Relaxed structures: Bi2Se2Te

In Bi2Se2Te, one Se atom in 14 was replaced by S or Br. All runs used one cell of 35 atoms, in which the atoms and the lattice relaxed.

Bi2Se2Te (R-3m), relaxed in r2SCAN+D3(BJ) (our DFT code):
{"group": "R-3m", "cell": {"a": 4.234, "c": 29.973}, "sites": [["Bi", "6c", 0, 0, 0.4041], ["Se", "6c", 0, 0, 0.2127], ["Te", "3a", 0, 0, 0]]}

Bi2Se2Te (R-3m), relaxed in LDA (CP2K):
{"group": "R-3m", "cell": {"a": 4.208, "c": 28.654}, "sites": [["Bi", "6c", 0, 0, 0.4062], ["Se", "6c", 0, 0, 0.2075], ["Te", "3a", 0, 0, 0]]}

S substituting for Se in Bi2Se2Te (R-3m), 1 in 14, relaxed in r2SCAN+D3(BJ) (our DFT code):
{"group": "R3", "cell": {"a": 11.188, "c": 29.926}, "sites": [["Bi", "3a", 0, 0, 0.4038], ["Bi", "3a", 0, 0, 0.5957], ["Bi", "9b", 0.0469, 0.8097, 0.0709], ["Bi", "9b", 0.0472, 0.8124, 0.2624], ["Bi", "9b", 0.1427, 0.4287, 0.4041], ["Bi", "9b", 0.1436, 0.4284, 0.5953], ["S", "3a", 0, 0, 0.218], ["Se", "3a", 0, 0, 0.7874], ["Se", "9b", 0.0484, 0.81, 0.4539], ["Se", "9b", 0.0489, 0.8096, 0.8789], ["Se", "9b", 0.1422, 0.4276, 0.2124], ["Se", "9b", 0.1433, 0.4296, 0.7876], ["Te", "3a", 0, 0, 0], ["Te", "9b", 0.0459, 0.8081, 0.6662], ["Te", "9b", 0.1422, 0.4276, 0.9999]]}

S substituting for Se in Bi2Se2Te (R-3m), 1 in 14, relaxed in rVV10 (our DFT code):
{"group": "R3", "cell": {"a": 11.43, "c": 29.639}, "sites": [["Bi", "3a", 0, 0, 0.4056], ["Bi", "3a", 0, 0, 0.5938], ["Bi", "9b", 0.0469, 0.8096, 0.0727], ["Bi", "9b", 0.0472, 0.8128, 0.2605], ["Bi", "9b", 0.1425, 0.4287, 0.4059], ["Bi", "9b", 0.1436, 0.4283, 0.5936], ["S", "3a", 0, 0, 0.2147], ["Se", "3a", 0, 0, 0.7908], ["Se", "9b", 0.0485, 0.81, 0.4574], ["Se", "9b", 0.0489, 0.8096, 0.8756], ["Se", "9b", 0.1421, 0.4274, 0.209], ["Se", "9b", 0.1435, 0.4298, 0.791], ["Te", "3a", 0, 0, 0], ["Te", "9b", 0.0455, 0.8079, 0.6661], ["Te", "9b", 0.1421, 0.4276, 0.9999]]}

S substituting for Se in Bi2Se2Te (R-3m), 1 in 14, relaxed in HSE06+D3(BJ) (VASP):
{"group": "R3", "cell": {"a": 11.008, "c": 28.768}, "sites": [["Bi", "3a", 0, 0, 0.4062], ["Bi", "3a", 0, 0, 0.5944], ["Bi", "9b", 0.0469, 0.238, 0.2609], ["Bi", "9b", 0.0486, 0.2384, 0.0728], ["Bi", "9b", 0.1428, 0.7136, 0.5941], ["Bi", "9b", 0.1458, 0.7139, 0.4061], ["S", "3a", 0, 0, 0.7858], ["Se", "3a", 0, 0, 0.2089], ["Se", "9b", 0.047, 0.2365, 0.8753], ["Se", "9b", 0.0479, 0.239, 0.4582], ["Se", "9b", 0.1431, 0.7155, 0.7913], ["Se", "9b", 0.1434, 0.7152, 0.2089], ["Te", "3a", 0, 0, 0], ["Te", "9b", 0.0479, 0.2388, 0.6668], ["Te", "9b", 0.1413, 0.7122, 0.0005]]}

S substituting for Se in Bi2Se2Te (R-3m), 1 in 14, relaxed in LDA (CP2K):
{"group": "R3", "cell": {"a": 11.118, "c": 28.612}, "sites": [["Bi", "3a", 0, 0, 0.4059], ["Bi", "3a", 0, 0, 0.5937], ["Bi", "9b", 0.047, 0.8096, 0.0731], ["Bi", "9b", 0.0472, 0.8124, 0.2602], ["Bi", "9b", 0.1424, 0.4287, 0.4063], ["Bi", "9b", 0.1436, 0.4285, 0.5933], ["S", "3a", 0, 0, 0.2122], ["Se", "3a", 0, 0, 0.7927], ["Se", "9b", 0.0485, 0.8101, 0.4592], ["Se", "9b", 0.0487, 0.8095, 0.8737], ["Se", "9b", 0.1424, 0.4277, 0.2072], ["Se", "9b", 0.1433, 0.4294, 0.7929], ["Te", "3a", 0, 0, 0], ["Te", "9b", 0.0457, 0.8078, 0.6661], ["Te", "9b", 0.1422, 0.4276, 0.9999]]}

Br substituting for Se in Bi2Se2Te (R-3m), 1 in 14, relaxed in r2SCAN+D3(BJ) (our DFT code):
{"group": "R3", "cell": {"a": 11.303, "c": 29.767}, "sites": [["Bi", "3a", 0, 0, 0.4035], ["Bi", "3a", 0, 0, 0.5934], ["Bi", "9b", 0.0486, 0.8117, 0.0703], ["Bi", "9b", 0.0502, 0.7966, 0.2661], ["Bi", "9b", 0.14, 0.43, 0.5947], ["Bi", "9b", 0.1434, 0.4249, 0.406], ["Br", "3a", 0, 0, 0.2122], ["Se", "3a", 0, 0, 0.7872], ["Se", "9b", 0.0434, 0.8065, 0.8796], ["Se", "9b", 0.0479, 0.8098, 0.4538], ["Se", "9b", 0.1428, 0.4284, 0.7865], ["Se", "9b", 0.1437, 0.4276, 0.2126], ["Te", "3a", 0, 0, 0.9998], ["Te", "9b", 0.0485, 0.8108, 0.6651], ["Te", "9b", 0.1429, 0.4291, 0]]}

Br substituting for Se in Bi2Se2Te (R-3m), 1 in 14, relaxed in rVV10 (our DFT code):
{"group": "R3", "cell": {"a": 11.538, "c": 29.554}, "sites": [["Bi", "3a", 0, 0, 0.4085], ["Bi", "3a", 0, 0, 0.5948], ["Bi", "9b", 0.0435, 0.2366, 0.0738], ["Bi", "9b", 0.0521, 0.2418, 0.259], ["Bi", "9b", 0.1304, 0.7168, 0.402], ["Bi", "9b", 0.1449, 0.7149, 0.5946], ["Br", "3a", 0, 0, 0.79], ["Se", "3a", 0, 0, 0.2097], ["Se", "9b", 0.048, 0.2389, 0.8771], ["Se", "9b", 0.0496, 0.2394, 0.4573], ["Se", "9b", 0.1401, 0.7107, 0.7903], ["Se", "9b", 0.143, 0.7142, 0.2098], ["Te", "3a", 0, 0, 0.0003], ["Te", "9b", 0.0472, 0.2378, 0.6668], ["Te", "9b", 0.1441, 0.715, 0.0016]]}

Br substituting for Se in Bi2Se2Te (R-3m), 1 in 14, relaxed in HSE06+D3(BJ) (VASP):
{"group": "R3", "cell": {"a": 11.122, "c": 28.661}, "sites": [["Bi", "3a", 0, 0, 0.4082], ["Bi", "3a", 0, 0, 0.5948], ["Bi", "9b", 0.0432, 0.2364, 0.0734], ["Bi", "9b", 0.0518, 0.2413, 0.2595], ["Bi", "9b", 0.1301, 0.717, 0.4019], ["Bi", "9b", 0.1447, 0.7153, 0.5949], ["Br", "3a", 0, 0, 0.79], ["Se", "3a", 0, 0, 0.2093], ["Se", "9b", 0.0483, 0.239, 0.877], ["Se", "9b", 0.0495, 0.2391, 0.4576], ["Se", "9b", 0.1399, 0.7103, 0.7906], ["Se", "9b", 0.1428, 0.7138, 0.2094], ["Te", "3a", 0, 0, 0.0006], ["Te", "9b", 0.0469, 0.2376, 0.6667], ["Te", "9b", 0.1458, 0.7167, 0.0012]]}

Br substituting for Se in Bi2Se2Te (R-3m), 1 in 14, relaxed in LDA (CP2K):
{"group": "R3", "cell": {"a": 11.202, "c": 28.591}, "sites": [["Bi", "3a", 0, 0, 0.4086], ["Bi", "3a", 0, 0, 0.594], ["Bi", "9b", 0.0435, 0.2364, 0.0741], ["Bi", "9b", 0.0525, 0.2417, 0.2587], ["Bi", "9b", 0.1304, 0.717, 0.4024], ["Bi", "9b", 0.1448, 0.7152, 0.5942], ["Br", "3a", 0, 0, 0.7923], ["Se", "3a", 0, 0, 0.2074], ["Se", "9b", 0.0483, 0.2399, 0.8753], ["Se", "9b", 0.0495, 0.2389, 0.4594], ["Se", "9b", 0.1399, 0.7104, 0.7925], ["Se", "9b", 0.1428, 0.7135, 0.2074], ["Te", "3a", 0, 0, 0.0005], ["Te", "9b", 0.0472, 0.2377, 0.6668], ["Te", "9b", 0.1453, 0.7165, 0.0016]]}
